BaSrGe2O6 (P4/mmm)

BaSrGe2O6 was modelled from BaSrSn2O6 (P4/mmm; itself made from BaSnO3 by substitution) by replacing Sn by Ge.

Structure relaxed by PBEsol in the program Quantum ESPRESSO. Also run on that structure: r2SCAN (VASP). Relaxed separately: the machine-learned potential MACE-MPA-0.

Computing times, on virtual CPUs of a shared server
Method | k-points | One run
PBEsol (Quantum ESPRESSO) | 7×7×4 | 1.9 min on 4 CPUs
r2SCAN (VASP) | 7×7×4 | not given
MACE-MPA-0 | n/a | under 1 s on 1 CPU
One run is the wall time to compute the 10-atom cell from scratch, at fixed geometry with those k-points, plus any analysis of its bands, orbitals and charges, which differs between methods.

The density of states is a broadened average over interpolated bands, and can be 20% or more from the value at the Fermi level itself. The orbitals' densities at the program's own Fermi level add up to more than the PBEsol density of states. Two such values in three are over 10% too low, and some by half. A review of the runs doubts the density of states, as the average over energy may be centred away from the program's own Fermi level.

The crystal is tetragonal (P4/mmm). Its primitive cell in fractional coordinates:
a, b, c = 3.865, 3.865, 7.72 Å; α, β, γ = 90°, 90°, 90°
O 0 0 0.5
O 0 0.5 0.7603
O 0.5 0 0.7603
O 0 0 0
O 0 0.5 0.2397
O 0.5 0 0.2397
Sr 0.5 0.5 0
Ge 0 0 0.7553
Ge 0 0 0.2447
Ba 0.5 0.5 0.5

At 0 K, local-orbital PBE in the program CP2K finds no imaginary vibration at the zone centre.

Band gap (eV): PBEsol gives 0.00, r2SCAN gives 0.34
Formation energy (eV/atom): PBEsol gives −2.275, MACE-MPA-0 gives −2.274
Volume per atom (Å³): PBEsol gives 11.53, MACE-MPA-0 gives 12.01
Bulk modulus (GPa): MACE-MPA-0 gives 158
Density of states at E_F (states/eV per atom): PBEsol gives 0.02
Shear modulus (GPa): MACE-MPA-0 gives 109
Debye temperature from elasticity (K): MACE-MPA-0 gives 591
Highest phonon at Γ (cm⁻¹): MACE-MPA-0 gives 617

It has no band gap in PBEsol, and the states at the Fermi level are mainly O p.